Relaxed structures: Ru5Co7

The amount of Mn in Ru5Co7 was varied, by putting it in place of one Co atom (site 1 of 7) in cells of 36 and 12 atoms. In each cell the atoms and the lattice relaxed.

Ru5Co7 (P3m1), spin-polarized, relaxed in HSE06 (doubtful):
{"group": "P3m1", "cell": {"a": 2.666, "c": 25.065}, "sites": [["Co", "1a", 0, 0, 0.1256], ["Co", "1a", 0, 0, 0.2864], ["Co", "1a", 0, 0, 0.7951], ["Co", "1c", "2/3", "1/3", 0.0485], ["Co", "1c", "2/3", "1/3", 0.2094], ["Co", "1c", "2/3", "1/3", 0.3659], ["Co", "1c", "2/3", "1/3", 0.5384], ["Ru", "1a", 0, 0, 0.4549], ["Ru", "1a", 0, 0, 0.6276], ["Ru", "1a", 0, 0, 0.9608], ["Ru", "1c", "2/3", "1/3", 0.7075], ["Ru", "1c", "2/3", "1/3", 0.8798]]}

Mn substituting for Co (site 1 of 7) in Ru5Co7 (P3m1), 4.76% Mn, spin-polarized, relaxed in r2SCAN:
{"group": "P31m", "cell": {"a": 4.547, "c": 24.483}, "sites": [["Co", "1a", 0, 0, 0.2059], ["Co", "1a", 0, 0, 0.3691], ["Co", "1a", 0, 0, 0.5366], ["Co", "2b", "1/3", "2/3", 0.0498], ["Co", "2b", "1/3", "2/3", 0.2122], ["Co", "2b", "1/3", "2/3", 0.3672], ["Co", "2b", "1/3", "2/3", 0.5362], ["Co", "3c", 0, 0.3262, 0.2895], ["Co", "3c", 0, 0.3323, 0.7923], ["Co", "3c", 0, 0.3474, 0.1321], ["Mn", "1a", 0, 0, 0.0517], ["Ru", "1a", 0, 0, 0.7077], ["Ru", "1a", 0, 0, 0.8779], ["Ru", "2b", "1/3", "2/3", 0.7075], ["Ru", "2b", "1/3", "2/3", 0.8761], ["Ru", "3c", 0, 0.3334, 0.6211], ["Ru", "3c", 0, 0.334, 0.4528], ["Ru", "3c", 0, 0.3356, 0.9633]]}

Mn substituting for Co (site 1 of 7) in Ru5Co7 (P3m1), 4.76% Mn, spin-polarized, relaxed in PBEsol (doubtful):
{"group": "P31m", "cell": {"a": 4.501, "c": 24.127}, "sites": [["Co", "1a", 0, 0, 0.2093], ["Co", "1a", 0, 0, 0.3681], ["Co", "1a", 0, 0, 0.5355], ["Co", "2b", "1/3", "2/3", 0.0508], ["Co", "2b", "1/3", "2/3", 0.2092], ["Co", "2b", "1/3", "2/3", 0.3681], ["Co", "2b", "1/3", "2/3", 0.5356], ["Co", "3c", 0, 0.3333, 0.7931], ["Co", "3c", 0, 0.3333, 0.2888], ["Co", "3c", 0, 0.3353, 0.1298], ["Mn", "1a", 0, 0, 0.0496], ["Ru", "1a", 0, 0, 0.7086], ["Ru", "1a", 0, 0, 0.8777], ["Ru", "2b", "1/3", "2/3", 0.7087], ["Ru", "2b", "1/3", "2/3", 0.8775], ["Ru", "3c", 0, 0.3331, 0.6201], ["Ru", "3c", 0, 0.3334, 0.4519], ["Ru", "3c", 0, 0.334, 0.9668]]}

Mn substituting for Co (site 1 of 7) in Ru5Co7 (P3m1), 14.3% Mn, spin-polarized, relaxed in r2SCAN:
12
Lattice="2.6416 0 0 -1.3208 2.2877 0 0 0 24.494" pbc="T T T"
Mn 1.321 0.763 1.256
Co 0 0 3.29
Co 1.321 0.763 5.172
Co 0 0 7.131
Co 1.321 0.763 9.022
Ru 0 0 11.096
Co 1.321 0.763 13.137
Ru 0 0 15.2
Ru 1.321 0.763 17.307
Co 0 0 19.382
Ru 1.321 0.763 21.429
Ru 0 0 23.543

Mn substituting for Co (site 1 of 7) in Ru5Co7 (P3m1), 14.3% Mn, spin-polarized, relaxed in PBEsol:
12
Lattice="2.5965 0 0 -1.2982 2.2486 0 0 0 24.1152" pbc="T T T"
Mn 1.298 0.75 1.228
Co 0 0 3.11
Co 1.298 0.75 5.044
Co 0 0 6.95
Co 1.298 0.75 8.874
Ru 0 0 10.895
Co 1.298 0.75 12.911
Ru 0 0 14.955
Ru 1.298 0.75 17.088
Co 0 0 19.125
Ru 1.298 0.75 21.159
Ru 0 0 23.353
